Relaxed structures: PbSiC2

Films of PbSiC2 with (11-20) faces were cut to different thicknesses. Each has the bulk's composition, and bare surfaces. Indices refer to the conventional cell of the ordered crystal (R3m). The in-plane lattice was held at the bulk's, and all atoms relaxed.

PbSiC2 (R3m), relaxed in PBE (Quantum ESPRESSO):
{"group": "R3m", "cell": {"a": 3.416, "c": 17.021}, "sites": [["C", "3a", 0, 0, 0.512], ["C", "3a", 0, 0, 0.9855], ["Pb", "3a", 0, 0, 0.3753], ["Si", "3a", 0, 0, 0.8772]]}

The (11-20) surface of PbSiC2 (R3m), 3.4 Å film, relaxed in PBE (Quantum ESPRESSO):
8
Lattice="6.0067 -0.0004 0 -1.942 5.5885 0 0 0 14.7093" pbc="T T F"
C -0.721 2.929 6.411
Pb 4.926 0.769 6.599
C 1.063 5.326 6.832
Si 0.874 3.549 7.021
Si 1.845 0.754 7.688
C 2.034 2.532 7.877
Pb 3.955 3.564 8.11
C 0.25 0.135 8.298

The (11-20) surface of PbSiC2 (R3m), 5.1 Å film, relaxed in PBE (Quantum ESPRESSO):
12
Lattice="6.0067 -0.0004 0 -1.942 5.5885 0 0 0 16.4186" pbc="T T F"
Pb 5.002 0.675 6.166
C -0.676 2.987 6.229
Si 0.9 3.532 6.865
C 1.074 5.293 7.479
C 0.033 0.189 8.209
Si 1.714 0.821 8.209
C 1.886 2.64 8.209
Pb 4.135 3.507 8.209
C 1.074 5.293 8.94
Si 0.9 3.532 9.554
C -0.676 2.987 10.189
Pb 5.002 0.675 10.253

The (11-20) surface of PbSiC2 (R3m), 6.8 Å film, relaxed in PBE (Quantum ESPRESSO):
16
Lattice="6.0067 -0.0004 0 -1.942 5.5885 0 0 0 18.1279" pbc="T T F"
Pb 4.528 0.388 5.639
C 0.795 5.254 6.896
Si 0.895 3.448 7.065
C -0.342 1.979 7.17
Pb 4.028 3.896 7.877
C 0.151 1.006 8.026
Si 2.122 0.808 8.232
C 2.051 2.78 8.356
C 1.08 5.574 9.771
Si 1.151 3.602 9.896
C -0.821 3.8 10.101
Pb 4.999 1.102 10.251
C -1.313 4.773 10.958
Si 1.866 0.654 11.062
C 1.766 2.46 11.232
Pb 3.557 3.182 12.488

The (11-20) surface of PbSiC2 (R3m), 8.5 Å film, relaxed in PBE (Quantum ESPRESSO):
20
Lattice="6.0067 -0.0004 0 -1.942 5.5885 0 0 0 19.8372" pbc="T T F"
Pb 5.05 0.52 5.847
C -0.6 2.728 6.501
C 1.048 5.406 7.016
Si 0.839 3.616 7.087
C 0.127 0.237 8.05
Pb 4.015 3.568 8.06
Si 1.941 0.701 8.257
C 1.889 2.682 8.331
Pb 4.958 0.748 9.919
C -0.799 2.982 9.919
Si 0.998 3.519 9.919
C 0.821 5.525 9.919
C 1.889 2.682 11.506
Si 1.941 0.701 11.58
C 0.127 0.237 11.787
Pb 4.015 3.568 11.777
Si 0.839 3.616 12.75
C 1.048 5.406 12.822
C -0.6 2.728 13.337
Pb 5.05 0.52 13.99
